Relaxed structures: MnAu2Al

One point defect at a time was put into MnAu2Al: Au-on-Al antisite; Mn vacancy; Au vacancy. The perfect cell has 32 atoms. Its lattice was held, and the atoms relaxed.

A neutral Au-on-Al antisite in MnAu2Al (Fm-3m), 32-atom cell, spin-polarized, relaxed in PBE (VASP):
{"group": "Fm-3m", "cell": {"a": 12.773}, "sites": [["Al", "4b", 0, 0, 0.5], ["Al", "24d", 0, 0.25, 0.25], ["Au", "4a", 0, 0, 0], ["Au", "32f", 0.1235, 0.1235, 0.3765], ["Au", "32f", 0.1299, 0.1299, 0.1299], ["Mn", "8c", 0.25, 0.25, 0.25], ["Mn", "24e", 0, 0, 0.245]]}

A neutral Mn vacancy in MnAu2Al (Fm-3m), 32-atom cell, spin-polarized, relaxed in PBE (VASP):
{"group": "Fm-3m", "cell": {"a": 12.773}, "sites": [["Al", "8c", 0.25, 0.25, 0.25], ["Al", "24e", 0, 0, 0.249], ["Au", "32f", 0.1197, 0.1197, 0.3803], ["Au", "32f", 0.1263, 0.1263, 0.1263], ["Mn", "4a", 0, 0, 0], ["Mn", "24d", 0, 0.25, 0.25]]}

A neutral Au vacancy in MnAu2Al (Fm-3m), 32-atom cell, spin-polarized, relaxed in PBE (VASP):
{"group": "F-43m", "cell": {"a": 12.773}, "sites": [["Al", "16e", 0.1235, 0.1235, 0.6235], ["Al", "16e", 0.1239, 0.1239, 0.1239], ["Au", "4b", 0, 0, 0.5], ["Au", "4c", 0.25, 0.25, 0.25], ["Au", "4d", 0.25, 0.25, 0.75], ["Au", "24f", 0, 0, 0.2426], ["Au", "24g", 0.0033, 0.25, 0.75], ["Mn", "16e", 0.1215, 0.1215, 0.8785], ["Mn", "16e", 0.1247, 0.1247, 0.3753]]}
